Relaxed structures: SrHfO3

The crystal structure of SrHfO3 was changed from I4/mcm to Pm-3m or P4/mbm. The composition was held, and the atoms and the lattice relaxed within each structure's symmetry.

SrHfO3 (P4/mbm), unstable to distortion according to a learned potential, relaxed in r2SCAN (VASP):
{"group": "P4/mbm", "cell": {"a": 5.739, "c": 4.137}, "sites": [["Hf", "2b", 0, 0, 0.5], ["O", "2a", 0, 0, 0], ["O", "4h", 0.2015, 0.2985, 0.5], ["Sr", "2d", 0, 0.5, 0]]}

SrHfO3 (P4/mbm), unstable to distortion according to a learned potential, relaxed in PBE (VASP):
{"group": "P4/mbm", "cell": {"a": 5.784, "c": 4.167}, "sites": [["Hf", "2b", 0, 0, 0.5], ["O", "2a", 0, 0, 0], ["O", "4h", 0.2007, 0.2993, 0.5], ["Sr", "2d", 0, 0.5, 0]]}
